Relaxed structures: Sc4InN5

Biaxial strain was applied to Sc4InN5 in the (0001) plane. Positive strain is tensile. Indices refer to the conventional cell of the ordered crystal (R-3m). On the cubic axes of the simpler crystal in which Sc and In aren't told apart, (0001) is of the type {111}. The atoms and the rest of the lattice relaxed, so that the only stress is the imposed one.

Sc4InN5 (R-3m), -1.6% biaxial strain in the (0001) plane, relaxed in PBE (VASP):
{"group": "R-3m", "cell": {"a": 3.179, "c": 39.568}, "sites": [["In", "3a", 0, 0, 0], ["N", "3b", 0, 0, 0.5], ["N", "6c", 0, 0, 0.1006], ["N", "6c", 0, 0, 0.2979], ["Sc", "6c", 0, 0, 0.1997], ["Sc", "6c", 0, 0, 0.4007]]}

Sc4InN5 (R-3m), -0.8% biaxial strain in the (0001) plane, relaxed in PBE (VASP):
{"group": "R-3m", "cell": {"a": 3.205, "c": 39.421}, "sites": [["In", "3a", 0, 0, 0], ["N", "3b", 0, 0, 0.5], ["N", "6c", 0, 0, 0.1006], ["N", "6c", 0, 0, 0.2979], ["Sc", "6c", 0, 0, 0.1997], ["Sc", "6c", 0, 0, 0.4007]]}

Sc4InN5 (R-3m), +0.8% biaxial strain in the (0001) plane, relaxed in PBE (VASP):
{"group": "R-3m", "cell": {"a": 3.257, "c": 39.131}, "sites": [["In", "3a", 0, 0, 0], ["N", "3b", 0, 0, 0.5], ["N", "6c", 0, 0, 0.1005], ["N", "6c", 0, 0, 0.2979], ["Sc", "6c", 0, 0, 0.1997], ["Sc", "6c", 0, 0, 0.4006]]}

Sc4InN5 (R-3m), +1.6% biaxial strain in the (0001) plane, relaxed in PBE (VASP):
{"group": "R-3m", "cell": {"a": 3.283, "c": 38.987}, "sites": [["In", "3a", 0, 0, 0], ["N", "3b", 0, 0, 0.5], ["N", "6c", 0, 0, 0.1005], ["N", "6c", 0, 0, 0.2979], ["Sc", "6c", 0, 0, 0.1997], ["Sc", "6c", 0, 0, 0.4006]]}

Sc4InN5 (R-3m), +1.6% biaxial strain in the (0001) plane, other dimensions held, relaxed in PBE (VASP):
{"group": "R-3m", "cell": {"a": 3.283, "c": 39.278}, "sites": [["In", "3a", 0, 0, 0], ["N", "3b", 0, 0, 0.5], ["N", "6c", 0, 0, 0.1005], ["N", "6c", 0, 0, 0.2979], ["Sc", "6c", 0, 0, 0.1997], ["Sc", "6c", 0, 0, 0.4006]]}
